Relaxed structures: ScZr3Cu4

Films of ScZr3Cu4 with (110) faces were cut to different thicknesses. Each has the bulk's composition, and bare surfaces. The in-plane lattice was held at the bulk's, and all atoms relaxed.

The (110) surface of ScZr3Cu4 (P4/mmm), 4.5 Å film, relaxed in r2SCAN:
16
Lattice="13.1235 0 0 0 4.5755 0 0 0 15.2689" pbc="T T F"
Zr 6.562 2.288 6.077
Sc 0 2.288 6.493
Zr 3.56 2.288 6.474
Zr 9.564 2.288 6.474
Cu 5.252 0 6.79
Cu 7.872 0 6.79
Cu 1.767 0 6.904
Cu 11.357 0 6.904
Cu 1.767 2.288 8.365
Cu 11.357 2.288 8.365
Cu 5.252 2.288 8.478
Cu 7.872 2.288 8.478
Sc 0 0 8.776
Zr 3.56 0 8.795
Zr 9.564 0 8.795
Zr 6.562 0 9.192

The (110) surface of ScZr3Cu4 (P4/mmm), 4.5 Å film, relaxed in PBEsol:
16
Lattice="12.9853 0 0 0 4.5377 0 0 0 15.2689" pbc="T T F"
Zr 6.493 2.269 6.106
Sc 0 2.269 6.481
Zr 3.498 2.269 6.478
Zr 9.487 2.269 6.478
Cu 5.184 0 6.797
Cu 7.802 0 6.797
Cu 1.729 0 6.895
Cu 11.257 0 6.895
Cu 1.729 2.269 8.374
Cu 11.257 2.269 8.374
Cu 5.184 2.269 8.472
Cu 7.802 2.269 8.472
Sc 0 0 8.788
Zr 3.498 0 8.791
Zr 9.487 0 8.791
Zr 6.493 0 9.163

The (110) surface of ScZr3Cu4 (P4/mmm), 6.8 Å film, relaxed in r2SCAN:
24
Lattice="13.1235 0 0 0 4.5755 0 0 0 17.5377" pbc="T T F"
Zr 6.562 2.288 6.294
Sc 0 2.288 6.431
Cu 5.038 0 6.607
Cu 8.086 0 6.607
Cu 1.675 0 6.681
Cu 11.448 0 6.681
Zr 3.387 2.288 6.659
Zr 9.737 2.288 6.659
Sc 0 0 8.769
Zr 3.31 0 8.769
Zr 6.562 0 8.769
Zr 9.813 0 8.769
Cu 1.456 2.288 8.769
Cu 5.221 2.288 8.769
Cu 7.902 2.288 8.769
Cu 11.667 2.288 8.769
Cu 1.675 0 10.857
Cu 5.038 0 10.93
Cu 8.086 0 10.93
Cu 11.448 0 10.857
Zr 3.387 2.288 10.879
Zr 9.737 2.288 10.879
Sc 0 2.288 11.107
Zr 6.562 2.288 11.244

The (110) surface of ScZr3Cu4 (P4/mmm), 6.8 Å film, relaxed in PBEsol:
24
Lattice="12.9853 0 0 0 4.5377 0 0 0 17.5377" pbc="T T F"
Zr 6.493 2.269 6.321
Sc 0 2.269 6.437
Cu 4.985 0 6.606
Cu 8 0 6.606
Cu 1.643 0 6.691
Cu 11.343 0 6.691
Zr 3.347 2.269 6.688
Zr 9.638 2.269 6.688
Sc 0 0 8.769
Zr 3.279 0 8.769
Zr 6.493 0 8.769
Zr 9.706 0 8.769
Cu 1.427 2.269 8.769
Cu 5.163 2.269 8.769
Cu 7.822 2.269 8.769
Cu 11.558 2.269 8.769
Cu 1.643 0 10.846
Cu 11.343 0 10.846
Cu 4.985 0 10.932
Cu 8 0 10.932
Zr 3.347 2.269 10.85
Zr 9.638 2.269 10.85
Sc 0 2.269 11.101
Zr 6.493 2.269 11.217

The (110) surface of ScZr3Cu4 (P4/mmm), 9.1 Å film, relaxed in r2SCAN:
32
Lattice="13.1235 0 0 0 4.5755 0 0 0 19.8066" pbc="T T F"
Zr 6.562 2.288 6.231
Sc 0 2.288 6.33
Zr 3.322 2.288 6.539
Zr 9.801 2.288 6.539
Cu 1.694 0 6.74
Cu 4.981 0 6.723
Cu 8.142 0 6.723
Cu 11.43 0 6.74
Cu 1.54 2.288 8.499
Cu 5.151 2.288 8.458
Cu 7.973 2.288 8.458
Cu 11.584 2.288 8.499
Sc 0 0 8.817
Zr 6.562 0 8.825
Zr 3.295 0 8.884
Zr 9.828 0 8.884
Zr 3.295 2.288 10.923
Zr 9.828 2.288 10.923
Sc 0 2.288 10.989
Zr 6.562 2.288 10.981
Cu 1.54 0 11.308
Cu 5.151 0 11.348
Cu 7.973 0 11.348
Cu 11.584 0 11.308
Cu 1.694 2.288 13.067
Cu 4.981 2.288 13.084
Cu 8.142 2.288 13.084
Cu 11.43 2.288 13.067
Zr 3.322 0 13.268
Zr 9.801 0 13.268
Sc 0 0 13.477
Zr 6.562 0 13.575

The (110) surface of ScZr3Cu4 (P4/mmm), 9.1 Å film, relaxed in PBEsol:
32
Lattice="12.9853 0 0 0 4.5377 0 0 0 19.8066" pbc="T T F"
Sc 0 2.269 6.349
Zr 6.493 2.269 6.268
Zr 3.281 2.269 6.579
Zr 9.705 2.269 6.579
Cu 4.928 0 6.737
Cu 8.057 0 6.737
Cu 1.665 0 6.768
Cu 11.32 0 6.768
Cu 1.498 2.269 8.526
Cu 5.093 2.269 8.478
Cu 7.893 2.269 8.478
Cu 11.487 2.269 8.526
Sc 0 0 8.828
Zr 6.493 0 8.843
Zr 3.269 0 8.903
Zr 9.717 0 8.903
Zr 3.269 2.269 10.904
Zr 9.717 2.269 10.904
Sc 0 2.269 10.979
Zr 6.493 2.269 10.964
Cu 1.498 0 11.281
Cu 5.093 0 11.329
Cu 7.893 0 11.329
Cu 11.487 0 11.281
Cu 1.665 2.269 13.039
Cu 11.32 2.269 13.039
Cu 4.928 2.269 13.069
Cu 8.057 2.269 13.069
Zr 3.281 0 13.227
Zr 9.705 0 13.227
Sc 0 0 13.458
Zr 6.493 0 13.539

The (110) surface of ScZr3Cu4 (P4/mmm), 11.3 Å film, relaxed in r2SCAN:
40
Lattice="13.1235 0 0 0 4.5755 0 0 0 22.0754" pbc="T T F"
Zr 6.562 2.288 6.275
Sc 0 2.288 6.37
Zr 3.326 2.288 6.56
Zr 9.798 2.288 6.56
Cu 1.743 0 6.727
Cu 4.895 0 6.688
Cu 8.229 0 6.688
Cu 11.38 0 6.727
Cu 5.113 2.288 8.546
Cu 8.011 2.288 8.546
Cu 1.558 2.288 8.606
Cu 11.566 2.288 8.606
Sc 0 0 8.734
Zr 6.562 0 8.719
Zr 3.288 0 8.913
Zr 9.836 0 8.913
Cu 1.524 0 11.038
Cu 5.127 0 11.038
Cu 7.996 0 11.038
Cu 11.599 0 11.038
Sc 0 2.288 11.038
Zr 3.319 2.288 11.038
Zr 6.562 2.288 11.038
Zr 9.804 2.288 11.038
Zr 3.288 0 13.163
Zr 9.836 0 13.163
Sc 0 0 13.341
Zr 6.562 0 13.357
Cu 1.558 2.288 13.47
Cu 5.113 2.288 13.529
Cu 8.011 2.288 13.529
Cu 11.566 2.288 13.47
Cu 1.743 0 15.348
Cu 11.38 0 15.348
Cu 4.895 0 15.387
Cu 8.229 0 15.387
Zr 3.326 2.288 15.516
Zr 9.798 2.288 15.516
Sc 0 2.288 15.705
Zr 6.562 2.288 15.8

The (110) surface of ScZr3Cu4 (P4/mmm), 11.3 Å film, relaxed in PBEsol:
40
Lattice="12.9853 0 0 0 4.5377 0 0 0 22.0754" pbc="T T F"
Zr 6.493 2.269 6.327
Sc 0 2.269 6.385
Zr 3.288 2.269 6.593
Zr 9.697 2.269 6.593
Cu 4.848 0 6.708
Cu 8.137 0 6.708
Cu 1.709 0 6.751
Cu 11.277 0 6.751
Cu 1.519 2.269 8.628
Cu 5.049 2.269 8.586
Cu 7.936 2.269 8.586
Cu 11.467 2.269 8.628
Sc 0 0 8.755
Zr 6.493 0 8.757
Zr 3.251 0 8.925
Zr 9.734 0 8.925
Cu 1.502 0 11.038
Cu 5.046 0 11.038
Cu 7.939 0 11.038
Cu 11.483 0 11.038
Sc 0 2.269 11.038
Zr 3.281 2.269 11.038
Zr 6.493 2.269 11.038
Zr 9.704 2.269 11.038
Zr 3.251 0 13.15
Zr 9.734 0 13.15
Sc 0 0 13.321
Zr 6.493 0 13.319
Cu 1.519 2.269 13.448
Cu 11.467 2.269 13.448
Cu 5.049 2.269 13.49
Cu 7.936 2.269 13.49
Cu 1.709 0 15.325
Cu 11.277 0 15.325
Cu 4.848 0 15.367
Cu 8.137 0 15.367
Zr 3.288 2.269 15.483
Zr 9.697 2.269 15.483
Sc 0 2.269 15.69
Zr 6.493 2.269 15.748
